Relaxed structures: Ga3AlAs4

Shear strain was applied to Ga3AlAs4 between [001] and [100]. The strain is the decrease of the right angle between them, in hundredths of a radian. Indices refer to the conventional cell of the ordered crystal (Pm). On the hexagonal axes of the simpler crystal in which Al and Ga aren't told apart, [001] is of the type <10-10> and [100] is of the type <0001>. Only the atoms relaxed in the strained cells.

Ga3AlAs4 (Pm), relaxed in PBE (GPAW):
{"group": "Pm", "cell": {"a": 6.685, "b": 4.066, "c": 7.028, "beta": 90.02}, "sites": [["Al", "1b", 0.9992, 0.5, 0.3329], ["As", "1a", 0.3745, 0, 0.8332], ["As", "1a", 0.8752, 0, 0.1686], ["As", "1b", 0.3721, 0.5, 0.3328], ["As", "1b", 0.8747, 0.5, 0.6654], ["Ga", "1a", 0.5005, 0, 0.167], ["Ga", "1a", 0.9996, 0, 0.8338], ["Ga", "1b", 0.5001, 0.5, 0.6663]]}

Ga3AlAs4 (Pm), +1.5% shear strain between [001] and [100], relaxed in PBE (GPAW):
{"group": "Pm", "cell": {"a": 6.685, "b": 4.066, "c": 7.028, "beta": 90.84}, "sites": [["Al", "1b", 0.9992, 0.5, 0.6676], ["As", "1a", 0.3745, 0, 0.1663], ["As", "1a", 0.8751, 0, 0.8309], ["As", "1b", 0.3721, 0.5, 0.6666], ["As", "1b", 0.8748, 0.5, 0.334], ["Ga", "1a", 0.5005, 0, 0.8336], ["Ga", "1a", 0.9996, 0, 0.1668], ["Ga", "1b", 0.5002, 0.5, 0.3343]]}

Ga3AlAs4 (Pm), +3% shear strain between [001] and [100], relaxed in PBE (GPAW):
{"group": "Pm", "cell": {"a": 6.686, "b": 4.066, "c": 7.029, "beta": 91.7}, "sites": [["Al", "1b", 0.9992, 0.5, 0.6681], ["As", "1a", 0.3745, 0, 0.166], ["As", "1a", 0.875, 0, 0.8302], ["As", "1b", 0.372, 0.5, 0.666], ["As", "1b", 0.8749, 0.5, 0.3334], ["Ga", "1a", 0.5004, 0, 0.8342], ["Ga", "1a", 0.9996, 0, 0.1672], ["Ga", "1b", 0.5004, 0.5, 0.3349]]}

Ga3AlAs4 (Pm), +4.5% shear strain between [001] and [100], relaxed in PBE (GPAW):
{"group": "Pm", "cell": {"a": 6.687, "b": 4.066, "c": 7.03, "beta": 92.56}, "sites": [["Al", "1b", 0.9993, 0.5, 0.6685], ["As", "1a", 0.3745, 0, 0.1657], ["As", "1a", 0.8748, 0, 0.8295], ["As", "1b", 0.3719, 0.5, 0.6656], ["As", "1b", 0.875, 0.5, 0.3326], ["Ga", "1a", 0.5004, 0, 0.8349], ["Ga", "1a", 0.9997, 0, 0.1676], ["Ga", "1b", 0.5005, 0.5, 0.3356]]}
